Relaxed structures: TaNbCN

Biaxial strain was applied to TaNbCN in the (11-20) plane. Positive strain is tensile. Indices refer to the conventional cell of the ordered crystal (P3m1). The atoms and the rest of the lattice relaxed, so that the only stress is the imposed one.

TaNbCN (P3m1), -2.4% biaxial strain in the (11-20) plane, relaxed in PBEsol (VASP):
{"group": "Cm", "cell": {"a": 5.484, "b": 3.378, "c": 5.711, "beta": 90.0}, "sites": [["C", "2a", 0.1753, 0.5, 0.871], ["N", "2a", 0.3218, 0, 0.3658], ["Nb", "2a", 0.1722, 0.5, 0.5174], ["Ta", "2a", 0.3307, 0, 0.0158]]}

TaNbCN (P3m1), -1.2% biaxial strain in the (11-20) plane, relaxed in PBEsol (VASP):
{"group": "Cm", "cell": {"a": 5.551, "b": 3.31, "c": 5.781, "beta": 90.0}, "sites": [["C", "2a", 0.1719, 0.5, 0.8698], ["N", "2a", 0.3266, 0, 0.3637], ["Nb", "2a", 0.1687, 0.5, 0.5197], ["Ta", "2a", 0.3328, 0, 0.0169]]}

TaNbCN (P3m1), +1.2% biaxial strain in the (11-20) plane, relaxed in PBEsol (VASP):
{"group": "Cm", "cell": {"a": 5.686, "b": 3.194, "c": 5.921, "beta": 90.0}, "sites": [["C", "2a", 0.3386, 0, 0.1321], ["N", "2a", 0.1606, 0.5, 0.6397], ["Nb", "2a", 0.3338, 0, 0.4774], ["Ta", "2a", 0.167, 0.5, 0.9807]]}

TaNbCN (P3m1), +2.4% biaxial strain in the (11-20) plane, relaxed in PBEsol (VASP):
{"group": "Cm", "cell": {"a": 5.753, "b": 3.148, "c": 5.991, "beta": 90.0}, "sites": [["C", "2a", 0.343, 0, 0.1328], ["N", "2a", 0.1553, 0.5, 0.6409], ["Nb", "2a", 0.3345, 0, 0.4767], ["Ta", "2a", 0.1671, 0.5, 0.9797]]}

TaNbCN (P3m1), +2.4% biaxial strain in the (11-20) plane, other dimensions held, relaxed in PBEsol (VASP):
{"group": "Cm", "cell": {"a": 5.753, "b": 3.244, "c": 5.991, "beta": 90.0}, "sites": [["C", "2a", 0.3372, 0, 0.131], ["N", "2a", 0.162, 0.5, 0.6401], ["Nb", "2a", 0.3341, 0, 0.4778], ["Ta", "2a", 0.1666, 0.5, 0.9811]]}
